Computed properties of Hf5NbC3N3 (Amm2)

This crystal was modelled from Ta5NbC3N3 (Amm2; itself made from TaN by substitution) by replacing Ta by Hf.

How was it computed?
VASP relaxed the cell in r2SCAN, with PBE PAW potentials (C, N, Nb_sv, Hf_pv), a 520 eV cutoff, Gaussian smearing of 0.1 eV. A copy was also relaxed with PBEsol (VASP) and the machine-learned potential PET-OMAD-S.

Computing times, on virtual CPUs of a shared Intel Xeon server
Method | k-points | One run
r2SCAN (VASP) | 5×7×7 | 4.8 min on 2 CPUs
PBEsol (VASP) | 5×7×7 | 4.2 min on 1 CPU
rSCAN (VASP) | 5×7×7 | 5.6 min on 2 CPUs
PET-OMAD-S | n/a | under 1 s on 1 CPU
One run is the wall time to compute the 12-atom cell from scratch, at fixed geometry with those k-points, plus any analysis of its bands, orbitals and charges, which differs between methods.

A machine-learned potential finds that this structure, once disturbed, distorts and gains at least 8 meV per atom. The formation energy's elemental references include diamond-cubic C. The density of states is a broadened average over interpolated bands, and can be 20% or more from the value at the Fermi level itself.

Where are the atoms?
The crystal is orthorhombic (Amm2). Its primitive cell in extended XYZ format, in Å:
12
Lattice="6.1245 0 0 0 4.8384 2.634 0 -4.8384 2.634" pbc="T T T"
C 0 -2.667 1.473
C 0 2.667 1.473
C 3.062 0 1.928
N 0 0 2.185
N 3.062 -2.951 1.669
N 3.062 2.951 1.669
Nb 3.062 0 5.144
Hf 0 0 0.099
Hf 1.547 1.581 2.675
Hf 1.547 -1.581 2.675
Hf 4.578 1.581 2.675
Hf 4.578 -1.581 2.675

What does the calculation predict?
Formation energy (eV/atom): r2SCAN gives −0.976, PBEsol gives −0.887, PET-OMAD-S gives −0.895
Volume per atom (Å³): r2SCAN gives 13.01, PBEsol gives 12.75, PET-OMAD-S gives 12.85
Bulk modulus (GPa): PET-OMAD-S gives 211
Density of states within 0.4 eV of E_F (states/eV per atom): r2SCAN gives 0.35, PBEsol gives 0.37

It has no band gap in r2SCAN.

What is known of its stability?
At 0 K, PET-OMAD-S finds it unstable, with imaginary vibration in a supercell of 48 atoms (down to 59i cm⁻¹).